Computed properties of Ta2CoNi5Al4 (I4/mmm)

Ta2CoNi5Al4 was derived from WCo3Al2 (P4/mmm) by replacing W by Ta, then replacing 83.3% of the Co by Ni in an ordered pattern.

Structure relaxed by r2SCAN in the program VASP. Relaxed separately: the machine-learned potential MACE-MPA-0.

Computing times, on virtual CPUs of a shared Intel Xeon server
Method | k-points | One run
r2SCAN (VASP) | 8×8×8 | 3.2 min on 8 CPUs
TM (VASP) | 8×8×8 | 3.8 min on 6 CPUs
MACE-MPA-0 | n/a | under 1 s on 1 CPU
One run is the wall time to compute the 12-atom cell from scratch, at fixed geometry with those k-points, plus any analysis of its bands, orbitals and charges, which differs between methods.

The properties listed below are for a state with no moment on Co or Ni. The density of states is a broadened average over interpolated bands, and can be 20% or more from the value at the Fermi level itself. A review of the runs doubts the density of states, as the average over energy may be far from the value at the Fermi level itself, and can even change the other way.

{"space_group": "I4/mmm (No. 139)", "abc_angstrom": [3.981, 3.981, 18.767], "angles": [90, 90, 90], "sites": [["Al", "8g", 0, 0.5, 0.077], ["Co", "2b", 0, 0, 0.5], ["Ni", "2a", 0, 0, 0], ["Ni", "4e", 0, 0, 0.3485], ["Ni", "4e", 0, 0, 0.153], ["Ta", "4d", 0, 0.5, 0.25]]}

At 0 K, MACE-MPA-0 finds no imaginary vibration in a supercell of 48 atoms. Its r2SCAN energy of mixing from TaCo3Al2 and TaNi3Al2 in the P4/mmm structure is +9 meV/atom.

Formation energy (eV/atom): r2SCAN gives −0.495, MACE-MPA-0 gives −0.498
Volume per atom (Å³): r2SCAN gives 12.39, MACE-MPA-0 gives 12.69
Bulk modulus (GPa): MACE-MPA-0 gives 180
Density of states within 0.4 eV of E_F (states/eV per atom): r2SCAN gives 0.66

It has no band gap in r2SCAN. The force field EAM has no result, as it relaxes the crystal to another structure.